Crystal record: YbSbO4 (I41/amd)

This crystal was built from YbVO4 (I41/amd) by replacing V by Sb.

The geometry is from HSE06 (VASP, 520 eV cutoff) under symmetry constraints. Values from r2SCAN (VASP) and the machine-learned potential PET-OMat-S follow a separate relaxation.

Computing times, on virtual CPUs of a shared Intel Xeon server
Method | k-points | One run
HSE06 (VASP) | 2×2×2 | 5.1 min on 4 CPUs
r2SCAN (VASP) | 6×6×6 | 5.9 min on 1 CPU
HLE17 (VASP) | 6×6×6 | 7.7 min on 1 CPU
mBJ (VASP) | 6×6×6 | 5.9 min on 1 CPU
DD-r2SCANH (VASP) | 3×3×3 | 3.9 min on 12 CPUs
PET-OMat-S | n/a | under 1 s on 1 CPU
One run is the wall time to compute the 12-atom cell from scratch, at fixed geometry with those k-points, plus any analysis of its bands, orbitals and charges, which differs between methods. One run of DD-r2SCANH (VASP) leaves out the run for its permittivity. Semilocal runs correct the energies, forces and stresses of HSE06 (VASP) for a coarse k-mesh, and a single run's time leaves them out.

Spin-orbit coupling is left out of the properties listed below, though the crystal holds Sb. HSE06: The 4f electrons are frozen in the core as in Yb3+, so there are no 4f levels or moments. r2SCAN: The 4f electrons are frozen in the core as in Yb3+, so there are no 4f levels or moments. HSE06 (VASP): The Yb_3 pseudopotential probably shares the error of its neighbour Lu_3, which makes bonds to O and F up to about 1% shorter than in all-electron runs with the same functional, and volumes up to 4% smaller. r2SCAN (VASP): The Yb_3 pseudopotential probably shares the error of its neighbour Lu_3, which makes bonds to O and F up to about 1% shorter than in all-electron runs with the same functional, and volumes up to 4% smaller. The HSE06 k-mesh is coarse, which can put its gap about 0.1 eV off.

The crystal is tetragonal (I41/amd). Its primitive cell in extended XYZ format, in Å:
12
Lattice="-3.5494 3.5494 3.3403 3.5494 -3.5494 3.3403 3.5494 3.5494 -3.3403" pbc="T T T"
O 3.549 2.2 -1.294
O 3.549 1.35 2.964
O 4.899 0 0.376
O 2.2 3.549 1.294
O 0 1.35 2.046
O 3.549 -1.35 2.964
O 2.2 0 0.376
O 1.35 0 4.634
Sb 0 0 3.34
Sb 3.549 0 1.67
Yb 0 3.549 1.67
Yb 0 0 0

At 0 K, PBEsol in the program VASP finds no imaginary vibration at the zone centre.

Property | HSE06 | r2SCAN | PET-OMat-S
Band gap (eV) | 4.18 | 2.92 | n/a
Formation energy (eV/atom) | n/a | −2.529 | n/a
Volume per atom (Å³) | 14.03 | 14.02 | 14.47
Bulk modulus (GPa) | 144 | 148 | 131

In HSE06 the gap is indirect; the valence edge is mainly O p. The hybrid DD-r2SCANH in the program VASP disagrees on the band gap, giving 5.25 eV.

A sample of this composition has been made, with a cell that fits P21/c (Garg et al., 2023).